Relaxed structures: Hf2RuAu6

Films of Hf2RuAu6 with (001) faces were cut to different thicknesses. Each has the bulk's composition, and bare surfaces. Indices refer to the conventional cell of the ordered crystal (C2/m). The in-plane lattice was held at the bulk's, and all atoms relaxed.

Hf2RuAu6 (C2/m), relaxed in PBEsol:
{"group": "C2/m", "cell": {"a": 12.879, "b": 3.867, "c": 6.612, "beta": 110.85}, "sites": [["Au", "4i", 0.1041, 0, 0.6633], ["Au", "4i", 0.1647, 0.5, 0.0005], ["Au", "4i", 0.2231, 0, 0.336], ["Hf", "4i", 0.0555, 0.5, 0.3019], ["Ru", "2a", 0, 0, 0]]}

The (001) surface of Hf2RuAu6 (C2/m), 6.2 Å film, relaxed in r2SCAN:
9
Lattice="6.8046 0.0232 0 -1.1126 3.7057 0 0 0 17.1602" pbc="T T F"
Au 0.298 0.089 6.42
Au 4.271 1.282 6.42
Hf 1.728 2.539 6.78
Ru 2.284 0.686 8.58
Au -0.38 1.906 8.58
Au 3.836 3.172 8.58
Hf 1.728 2.539 10.38
Au 0.298 0.089 10.74
Au 4.271 1.282 10.74

The (001) surface of Hf2RuAu6 (C2/m), 6.2 Å film, relaxed in PBEsol:
9
Lattice="6.7236 -0.0003 0 -1.1121 3.7041 0 0 0 17.1602" pbc="T T F"
Au 0.265 0.08 6.484
Au 4.244 1.274 6.484
Hf 1.698 2.529 6.773
Ru 2.255 0.677 8.58
Au -0.372 1.907 8.58
Au 3.769 3.151 8.58
Hf 1.699 2.529 10.388
Au 0.265 0.08 10.676
Au 4.245 1.274 10.676

The (001) surface of Hf2RuAu6 (C2/m), 12.4 Å film, relaxed in r2SCAN:
18
Lattice="6.8046 0.0232 0 -1.1126 3.7057 0 0 0 23.3389" pbc="T T F"
Au 0.165 0.049 6.427
Au 4.227 1.269 6.404
Hf 1.653 2.516 6.716
Ru 2.253 0.676 8.434
Au -0.376 1.907 8.58
Au 3.762 3.149 8.565
Hf 1.702 2.531 10.435
Au 0.27 0.081 10.658
Au 4.32 1.297 10.651
Au 2.532 0.76 12.688
Au -0.222 1.953 12.681
Hf 4.038 3.232 12.904
Au 0.424 0.127 14.759
Au 1.978 2.614 14.774
Ru 4.6 1.381 14.905
Hf 4.087 3.247 16.623
Au 2.626 0.788 16.934
Au -0.117 1.985 16.912

The (001) surface of Hf2RuAu6 (C2/m), 12.4 Å film, relaxed in PBEsol:
18
Lattice="6.7236 -0.0003 0 -1.1121 3.7041 0 0 0 23.3389" pbc="T T F"
Au 0.179 0.054 6.509
Au 4.237 1.272 6.496
Hf 1.66 2.517 6.743
Ru 2.244 0.674 8.462
Au -0.354 1.913 8.608
Au 3.727 3.138 8.603
Hf 1.685 2.525 10.455
Au 0.27 0.081 10.665
Au 4.278 1.284 10.659
Au 2.487 0.747 12.68
Au -0.229 1.95 12.673
Hf 3.967 3.21 12.883
Au 0.394 0.118 14.731
Au 1.925 2.597 14.736
Ru 4.521 1.357 14.876
Hf 3.992 3.218 16.596
Au 2.527 0.759 16.843
Au -0.139 1.977 16.83

The (001) surface of Hf2RuAu6 (C2/m), 18.5 Å film, relaxed in r2SCAN:
27
Lattice="6.8046 0.0232 0 -1.1126 3.7057 0 0 0 29.5175" pbc="T T F"
Au 4.186 1.257 6.343
Au 0.126 0.038 6.401
Hf 1.619 2.506 6.672
Ru 2.226 0.668 8.387
Au 3.732 3.14 8.511
Au -0.406 1.898 8.552
Hf 1.683 2.525 10.393
Au 0.252 0.076 10.623
Au 4.299 1.291 10.596
Au 2.496 0.749 12.636
Au -0.233 1.95 12.661
Hf 4.011 3.224 12.883
Au 1.963 2.609 14.747
Au 0.369 0.111 14.771
Ru 4.568 1.372 14.759
Hf 4.013 3.225 16.634
Au 2.566 0.77 16.856
Au -0.163 1.971 16.881
Au 4.838 1.453 18.921
Au 2.08 2.644 18.894
Hf 0.65 0.195 19.125
Au 2.738 0.822 20.965
Au 4.292 3.309 21.006
Ru 0.106 2.052 21.13
Hf 0.713 0.214 22.845
Au 2.207 2.682 23.116
Au 4.951 1.486 23.174

The (001) surface of Hf2RuAu6 (C2/m), 18.5 Å film, relaxed in PBEsol:
27
Lattice="6.7236 -0.0003 0 -1.1121 3.7041 0 0 0 29.5175" pbc="T T F"
Au 0.149 0.045 6.512
Au 4.209 1.264 6.476
Hf 1.633 2.509 6.733
Ru 2.222 0.667 8.452
Au -0.377 1.906 8.61
Au 3.703 3.131 8.586
Hf 1.67 2.52 10.449
Au 4.261 1.279 10.642
Au 0.256 0.077 10.659
Au 2.46 0.738 12.669
Au -0.23 1.95 12.679
Hf 3.953 3.206 12.893
Au 0.372 0.112 14.762
Ru 4.509 1.354 14.759
Au 1.924 2.597 14.755
Hf 3.954 3.206 16.625
Au 2.525 0.758 16.839
Au -0.164 1.97 16.849
Au 4.758 1.429 18.875
Au 2.04 2.631 18.858
Hf 0.625 0.188 19.069
Au 2.672 0.802 20.908
Au 4.204 3.281 20.932
Ru 0.074 2.041 21.065
Hf 0.662 0.199 22.784
Au 4.81 1.444 23.041
Au 2.146 2.663 23.005
